Relaxed structures: TiSn3S4Se4

A uniaxial stress strained TiSn3S4Se4 along [010]. Positive strain is tensile. Indices refer to the conventional cell of the ordered crystal (Pm). The atoms and the rest of the lattice relaxed, so that the only stress is the imposed one.

TiSn3S4Se4 (Pm), -3% uniaxial strain along [010], relaxed in r2SCAN+rVV10 (VASP):
{"group": "Pm", "cell": {"a": 6.504, "b": 3.571, "c": 12.29, "beta": 90.01}, "sites": [["S", "1a", 0.0157, 0, 0.493], ["S", "1a", 0.9904, 0, 0.9985], ["S", "1b", 0.4915, 0.5, 0.9977], ["S", "1b", 0.5014, 0.5, 0.4923], ["Se", "1a", 0.3277, 0, 0.7463], ["Se", "1a", 0.6456, 0, 0.2517], ["Se", "1b", 0.194, 0.5, 0.2551], ["Se", "1b", 0.8285, 0.5, 0.7455], ["Sn", "1a", 0.6586, 0, 0.8776], ["Sn", "1b", 0.1581, 0.5, 0.8786], ["Sn", "1b", 0.8489, 0.5, 0.3712], ["Ti", "1a", 0.3398, 0, 0.3925]]}

TiSn3S4Se4 (Pm), -3% uniaxial strain along [010], relaxed in rev-vdW-DF2 (VASP):
{"group": "Pm", "cell": {"a": 6.557, "b": 3.567, "c": 12.179, "beta": 90.01}, "sites": [["S", "1a", 0.0201, 0, 0.5056], ["S", "1a", 0.9865, 0, 0.9985], ["S", "1b", 0.4889, 0.5, 0], ["S", "1b", 0.5052, 0.5, 0.5039], ["Se", "1a", 0.3264, 0, 0.2576], ["Se", "1a", 0.6342, 0, 0.7505], ["Se", "1b", 0.2017, 0.5, 0.7459], ["Se", "1b", 0.8289, 0.5, 0.2591], ["Sn", "1a", 0.6563, 0, 0.1234], ["Sn", "1b", 0.1557, 0.5, 0.1212], ["Sn", "1b", 0.8533, 0.5, 0.6327], ["Ti", "1a", 0.3429, 0, 0.6016]]}

TiSn3S4Se4 (Pm), -1.5% uniaxial strain along [010], relaxed in r2SCAN+rVV10 (VASP):
{"group": "Pm", "cell": {"a": 6.478, "b": 3.627, "c": 12.237, "beta": 90.17}, "sites": [["S", "1a", 0.01, 0, 0.4927], ["S", "1a", 0.9951, 0, 0.9986], ["S", "1b", 0.4963, 0.5, 0.9979], ["S", "1b", 0.4967, 0.5, 0.4918], ["Se", "1a", 0.3292, 0, 0.7466], ["Se", "1a", 0.6454, 0, 0.2518], ["Se", "1b", 0.1921, 0.5, 0.2553], ["Se", "1b", 0.83, 0.5, 0.7457], ["Sn", "1a", 0.6623, 0, 0.8778], ["Sn", "1b", 0.1618, 0.5, 0.8788], ["Sn", "1b", 0.8454, 0.5, 0.3704], ["Ti", "1a", 0.3358, 0, 0.3926]]}

TiSn3S4Se4 (Pm), -1.5% uniaxial strain along [010], relaxed in rev-vdW-DF2 (VASP):
{"group": "Pm", "cell": {"a": 6.535, "b": 3.623, "c": 12.131, "beta": 90.03}, "sites": [["S", "1a", 0.0156, 0, 0.4937], ["S", "1a", 0.9907, 0, 0.0015], ["S", "1b", 0.4935, 0.5, 0.9999], ["S", "1b", 0.5015, 0.5, 0.496], ["Se", "1a", 0.3277, 0, 0.7428], ["Se", "1a", 0.6315, 0, 0.2494], ["Se", "1b", 0.2001, 0.5, 0.2545], ["Se", "1b", 0.8304, 0.5, 0.7411], ["Sn", "1a", 0.6599, 0, 0.8765], ["Sn", "1b", 0.1591, 0.5, 0.8788], ["Sn", "1b", 0.8498, 0.5, 0.3664], ["Ti", "1a", 0.3402, 0, 0.3995]]}

TiSn3S4Se4 (Pm), +1.5% uniaxial strain along [010], relaxed in r2SCAN+rVV10 (VASP):
{"group": "Pm", "cell": {"a": 6.425, "b": 3.737, "c": 12.128, "beta": 90.44}, "sites": [["S", "1a", 0.0012, 0, 0.4919], ["S", "1a", 0.003, 0, 0.9989], ["S", "1b", 0.4898, 0.5, 0.4909], ["S", "1b", 0.5045, 0.5, 0.9982], ["Se", "1a", 0.3325, 0, 0.747], ["Se", "1a", 0.6433, 0, 0.2516], ["Se", "1b", 0.1888, 0.5, 0.2563], ["Se", "1b", 0.8334, 0.5, 0.7458], ["Sn", "1a", 0.6689, 0, 0.878], ["Sn", "1b", 0.1683, 0.5, 0.8791], ["Sn", "1b", 0.8377, 0.5, 0.3692], ["Ti", "1a", 0.3286, 0, 0.3931]]}

TiSn3S4Se4 (Pm), +1.5% uniaxial strain along [010], relaxed in rev-vdW-DF2 (VASP):
{"group": "Pm", "cell": {"a": 6.477, "b": 3.733, "c": 12.029, "beta": 90.14}, "sites": [["S", "1a", 0.0078, 0, 0.4926], ["S", "1a", 0.9987, 0, 0.0017], ["S", "1b", 0.4958, 0.5, 0.4959], ["S", "1b", 0.5019, 0.5, 0.9999], ["Se", "1a", 0.3312, 0, 0.743], ["Se", "1a", 0.6265, 0, 0.2483], ["Se", "1b", 0.1968, 0.5, 0.2559], ["Se", "1b", 0.8342, 0.5, 0.7411], ["Sn", "1a", 0.667, 0, 0.8764], ["Sn", "1b", 0.166, 0.5, 0.8789], ["Sn", "1b", 0.8403, 0.5, 0.365], ["Ti", "1a", 0.3339, 0, 0.4013]]}

TiSn3S4Se4 (Pm), +3% uniaxial strain along [010], relaxed in r2SCAN+rVV10 (VASP):
{"group": "Pm", "cell": {"a": 6.399, "b": 3.792, "c": 12.075, "beta": 90.49}, "sites": [["S", "1a", 0.0061, 0, 0.9989], ["S", "1a", 0.9983, 0, 0.4913], ["S", "1b", 0.4883, 0.5, 0.491], ["S", "1b", 0.5077, 0.5, 0.9981], ["Se", "1a", 0.3345, 0, 0.747], ["Se", "1a", 0.6398, 0, 0.2512], ["Se", "1b", 0.1869, 0.5, 0.257], ["Se", "1b", 0.8356, 0.5, 0.7458], ["Sn", "1a", 0.672, 0, 0.878], ["Sn", "1b", 0.1713, 0.5, 0.8791], ["Sn", "1b", 0.8335, 0.5, 0.3685], ["Ti", "1a", 0.3259, 0, 0.3942]]}

TiSn3S4Se4 (Pm), +3% uniaxial strain along [010], relaxed in rev-vdW-DF2 (VASP):
{"group": "Pm", "cell": {"a": 6.446, "b": 3.788, "c": 11.961, "beta": 90.21}, "sites": [["S", "1a", 0.0028, 0, 0.002], ["S", "1a", 0.0043, 0, 0.4923], ["S", "1b", 0.4929, 0.5, 0.4957], ["S", "1b", 0.506, 0.5, 0.0002], ["Se", "1a", 0.3333, 0, 0.743], ["Se", "1a", 0.6249, 0, 0.2474], ["Se", "1b", 0.1949, 0.5, 0.2565], ["Se", "1b", 0.8363, 0.5, 0.7409], ["Sn", "1a", 0.6707, 0, 0.8765], ["Sn", "1b", 0.1695, 0.5, 0.879], ["Sn", "1b", 0.8345, 0.5, 0.3645], ["Ti", "1a", 0.3299, 0, 0.4018]]}

TiSn3S4Se4 (Pm), +3% uniaxial strain along [010], other dimensions held, relaxed in r2SCAN+rVV10 (VASP):
{"group": "Pm", "cell": {"a": 6.451, "b": 3.792, "c": 12.183, "beta": 90.37}, "sites": [["S", "1a", 0.0008, 0, 0.49], ["S", "1a", 0.0026, 0, 0.9973], ["S", "1b", 0.4902, 0.5, 0.4896], ["S", "1b", 0.5041, 0.5, 0.9966], ["Se", "1a", 0.3325, 0, 0.7482], ["Se", "1a", 0.6429, 0, 0.253], ["Se", "1b", 0.1899, 0.5, 0.2585], ["Se", "1b", 0.8335, 0.5, 0.7471], ["Sn", "1a", 0.6689, 0, 0.8779], ["Sn", "1b", 0.1683, 0.5, 0.8789], ["Sn", "1b", 0.8377, 0.5, 0.3681], ["Ti", "1a", 0.3286, 0, 0.3947]]}

TiSn3S4Se4 (Pm), +3% uniaxial strain along [010], other dimensions held, relaxed in rev-vdW-DF2 (VASP):
{"group": "Pm", "cell": {"a": 6.509, "b": 3.788, "c": 12.079, "beta": 90.09}, "sites": [["S", "1a", 0.0068, 0, 0.4908], ["S", "1a", 0.9997, 0, 0.0001], ["S", "1b", 0.4942, 0.5, 0.4944], ["S", "1b", 0.5026, 0.5, 0.9985], ["Se", "1a", 0.3321, 0, 0.7443], ["Se", "1a", 0.6263, 0, 0.2497], ["Se", "1b", 0.1972, 0.5, 0.2579], ["Se", "1b", 0.8348, 0.5, 0.7425], ["Sn", "1a", 0.668, 0, 0.8764], ["Sn", "1b", 0.167, 0.5, 0.8786], ["Sn", "1b", 0.8387, 0.5, 0.3644], ["Ti", "1a", 0.3326, 0, 0.4023]]}
